CsRb2CoO4 (I-4m2)

CsRb2CoO4 was modelled from CsRb2IrO4 (I-4m2) by replacing Ir by Co.

How was it computed?
We optimised the atoms and lattice with plane-wave HSE06 in VASP, keeping the symmetry. We then ran SCAN+rVV10 (VASP) and the hybrid PBE0 (VASP) on the result. For comparison we relaxed it with r2SCAN (VASP).

Computing times, on virtual CPUs of a shared Intel Xeon server
Method | k-points | One run
HSE06 (VASP) | 3×3×3 | 6.5 min on 16 CPUs
r2SCAN (VASP) | 8×8×8 | 8.1 min on 16 CPUs
SCAN+rVV10 (VASP) | 8×8×8 | 15 min on 8 CPUs
PBE0 (VASP) | 5×5×5 | 79 min on 16 CPUs
One run is the wall time to compute the 8-atom cell from scratch, at fixed geometry with those k-points, plus any analysis of its bands, orbitals and charges, which differs between methods. Semilocal runs correct the energies, forces and stresses of HSE06 (VASP) for a coarse k-mesh, and a single run's time leaves them out.

SCAN+rVV10 is the meta-GGA SCAN with nonlocal correlation for dispersion forces. SCAN+rVV10 typically makes a semiconductor's gap 0.8 eV too narrow. PBE0 is a global hybrid on PBE. PBE0 typically makes a semiconductor's gap 0.5 eV too wide. The HSE06 k-mesh is coarse, which can put its gap about 0.05 eV off. Bulk CsRb2CoO4 was computed with parallel spins. At its relaxed geometry under PBEsol, one antiparallel start ends within 15 meV per magnetic atom, so the true order is left open.

Where are the atoms?
data_CsRb2CoO4
_symmetry_space_group_name_H-M 'I-4m2'
_symmetry_Int_Tables_number 119
_cell_length_a 6.478
_cell_length_b 6.478
_cell_length_c 8.036
_cell_angle_alpha 90
_cell_angle_beta 90
_cell_angle_gamma 90
loop_
_atom_site_label
_atom_site_fract_x
_atom_site_fract_y
_atom_site_fract_z
O1 0.1902 0.3098 0.25
Rb1 0 0 0.5
Rb2 0.5 0 0.25
Cs1 0 0 0
Co1 0 0.5 0.25

Cs has 8 O at 3.10 Å; Co has 4 O at 1.74 Å.

What does the calculation predict?
Band gap (eV): HSE06 gives 1.16, r2SCAN gives 0.54, SCAN+rVV10 gives 0.60, PBE0 gives 1.85
Formation energy (eV/atom): HSE06 gives −1.127, r2SCAN gives −1.336
Spin moment per atom (μB): HSE06 gives 0.50, r2SCAN gives 0.50, SCAN+rVV10 gives 0.50, PBE0 gives 0.50
Volume per atom (Å³): HSE06 gives 21.07, r2SCAN gives 20.58
Harmonic-mean hole mass (m_e): r2SCAN gives 2.15, SCAN+rVV10 gives 2.27

PBEsol+DMFT in the program w2dynamics has no result, as its Monte Carlo chains stayed in different states.